Computed properties of CsNaO (P4/nmm)

This crystal was derived from KNaO (P4/nmm) by replacing K by Cs.

Method
HSE06: hybrid DFT (VASP), gave the structure
G0W0@HSE06: many-body GW (VASP), at the HSE06 geometry
r2SCAN: meta-GGA DFT (VASP), relaxed for itself

Computing times, on virtual CPUs of a shared AMD EPYC server
Method | k-points | One run
HSE06 (VASP) | 4×4×3 | 7.1 min on 4 CPUs
r2SCAN (VASP) | 6×6×4 | 94 s on 1 CPU
TPSS (VASP) | 6×6×4 | 2.3 min on 2 CPUs
TM (VASP) | 6×6×4 | 10 min on 4 CPUs
DD-RSH-CAM (VASP) | 4×4×2 | 3.3 min on 4 CPUs
G0W0@HSE06 (VASP) | 3×3×2 | 9.6 min on 16 CPUs
evGW0@PBEsol (VASP) | 3×3×2 | 10 min on 16 CPUs
One run is the wall time to compute the 6-atom cell from scratch, at fixed geometry with those k-points, plus any analysis of its bands, orbitals and charges, which differs between methods. One run of DD-RSH-CAM (VASP) leaves out the run for its permittivity. Semilocal runs correct the energies, forces and stresses of HSE06 (VASP) for a coarse k-mesh, and a single run's time leaves them out.

The cell's proportions changed by 38% as it relaxed. The G0W0@HSE06 gap is rough, as its basis and k-mesh aren't fully converged. The HSE06 k-mesh is coarse, which can put its gap about 0.05 eV off.

Structure
{"space_group": "P4/nmm (No. 129, origin choice 1)", "abc_angstrom": [3.919, 3.919, 8.759], "angles": [90, 90, 90], "sites": [["O", "2c", 0, 0.5, 0.1515], ["Na", "2a", 0, 0, 0], ["Cs", "2c", 0.5, 0, 0.3046]]}

Properties
Property | Method and value
Band gap (eV) | HSE06 gives 2.58, G0W0@HSE06 gives 3.07, r2SCAN gives 2.38
Formation energy (eV/atom) | HSE06 gives −1.053, r2SCAN gives −1.261
Volume per atom (Å³) | HSE06 gives 22.42, r2SCAN gives 21.46
Harmonic-mean electron mass (m_e) | r2SCAN gives 0.377

The self-consistent evGW0@PBEsol in the program VASP gives a band gap of 2.89 eV. Local-orbital LDA in the program SIESTA disagrees on the volume per atom, giving 19.20 Å³. TPSS in the program VASP disagrees on the band gap, giving 1.30 eV.

Stability
At 0 K, PBEsol in the program VASP finds no imaginary vibration at the zone centre, though the machine-learned potential SevenNet-l3i5+D3(BJ) finds almost no stiffness against one strain.